Relaxed structures: NbSiC2

In NbSiC2, one C atom in 18 (site 1 of 6) was replaced by N or P. All runs used one cell of 36 atoms, in which the atoms and the lattice relaxed.

N substituting for C (site 1 of 6) in NbSiC2 (P3m1), 1 in 18, relaxed in PBE (VASP):
{"group": "P31m", "cell": {"a": 5.563, "c": 16.504}, "sites": [["C", "1a", 0, 0, 0.3841], ["C", "2b", "1/3", "2/3", 0.3835], ["C", "2b", "1/3", "2/3", 0.8688], ["C", "3c", 0, 0.3309, 0.7181], ["C", "3c", 0, 0.3326, 0.0168], ["C", "3c", 0, 0.664, 0.2016], ["C", "3c", 0, 0.6658, 0.5666], ["N", "1a", 0, 0, 0.8675], ["Nb", "1a", 0, 0, 0.5073], ["Nb", "2b", "1/3", "2/3", 0.5071], ["Nb", "3c", 0, 0.3301, 0.1526], ["Nb", "3c", 0, 0.6668, 0.3301], ["Si", "1a", 0, 0, 0.9915], ["Si", "2b", "1/3", "2/3", 0.9868], ["Si", "3c", 0, 0.335, 0.8324], ["Si", "3c", 0, 0.6662, 0.6802]]}

P substituting for C (site 1 of 6) in NbSiC2 (P3m1), 1 in 18, relaxed in PBE (VASP):
{"group": "P31m", "cell": {"a": 5.637, "c": 16.624}, "sites": [["C", "1a", 0, 0, 0.382], ["C", "2b", "1/3", "2/3", 0.3825], ["C", "2b", "1/3", "2/3", 0.8675], ["C", "3c", 0, 0.3376, 0.7125], ["C", "3c", 0, 0.3422, 0.0233], ["C", "3c", 0, 0.6618, 0.2046], ["C", "3c", 0, 0.6679, 0.5621], ["Nb", "1a", 0, 0, 0.5048], ["Nb", "2b", "1/3", "2/3", 0.5053], ["Nb", "3c", 0, 0.3281, 0.1571], ["Nb", "3c", 0, 0.666, 0.332], ["P", "1a", 0, 0, 0.8726], ["Si", "1a", 0, 0, 0.0112], ["Si", "2b", "1/3", "2/3", 0.9888], ["Si", "3c", 0, 0.3709, 0.8264], ["Si", "3c", 0, 0.6679, 0.6752]]}
